Crystal record: LaCuNiGe2 (I-4m2)

This crystal was built from LaCuAuGe2 (I-4m2) by replacing Au by Ni.

How was it computed?
r2SCAN: meta-GGA DFT (our DFT code), gave the structure
PBEsol: plane-wave DFT (our DFT code), relaxed for itself

Computing times, on virtual CPUs of a shared AMD EPYC server
Method | k-points | One run
r2SCAN (our DFT code) | 9×9×9 | 57 s on 1 CPU
PBEsol (our DFT code) | 9×9×9 | 30 s on 1 CPU
MVS (VASP) | 9×9×9 | not given
r2SCAN+rVV10 (VASP) | 9×9×9 | not given
HSE06 (our DFT code) | 7×7×7 | 66 s on 4 CPUs
One run is the wall time to compute the 5-atom cell from scratch, at fixed geometry with those k-points, plus any analysis of its bands, orbitals and charges, which differs between methods.

The properties listed below are for a state with no moment on Ni. The plasma energy is the unscreened one, from the bands' slopes on the Fermi surface, which was sampled on a fine grid of its own, and not on the k-mesh. It is not the plasmon's energy, which is shifted by transitions between bands. Among metals that have been measured, Drude fits to optical data mostly come within 10% of such values for simple and noble metals. They are up to about 40% lower for transition metals and their compounds, and lower still for strongly correlated ones. The mean over directions is a root mean square. The resistivity is only the part that phonons cause in a perfect, ordered crystal, by the Boltzmann equation with harmonic phonons and no thermal expansion. In tests, half of 74 compounds measured 1.1 to 2 times r2SCAN's value, or 1.2 to 2.1 times PBEsol's, in part from their defects. A quarter measured more, carbides often several times as much, and a few about a third less than was computed. The mean over directions is the inverse of the mean conductivity, and is near a polycrystal's value.

What does the calculation predict?
Formation energy (eV/atom): r2SCAN gives −0.646, PBEsol gives −0.659
Volume per atom (Å³): r2SCAN gives 17.67, PBEsol gives 17.20
Resistivity from phonons at 300 K (mean over directions), in μΩ cm: r2SCAN gives 16.6, PBEsol gives 16.0
Drude plasma energy (mean over directions), in eV: r2SCAN gives 5.08, PBEsol gives 5.05

It has no band gap in r2SCAN. It has none in HSE06 either.

What is known of its stability?
At 0 K, r2SCAN finds no imaginary vibration in a supercell of 135 atoms.

Where are the atoms?
data_LaCuNiGe2
_symmetry_space_group_name_H-M 'I-4m2'
_symmetry_Int_Tables_number 119
_cell_length_a 4.206
_cell_length_b 4.206
_cell_length_c 9.984
_cell_angle_alpha 90
_cell_angle_beta 90
_cell_angle_gamma 90
loop_
_atom_site_label
_atom_site_fract_x
_atom_site_fract_y
_atom_site_fract_z
Cu1 0 0.5 0.25
Ge1 0 0 0.3691
La1 0 0 0
Ni1 0.5 0 0.25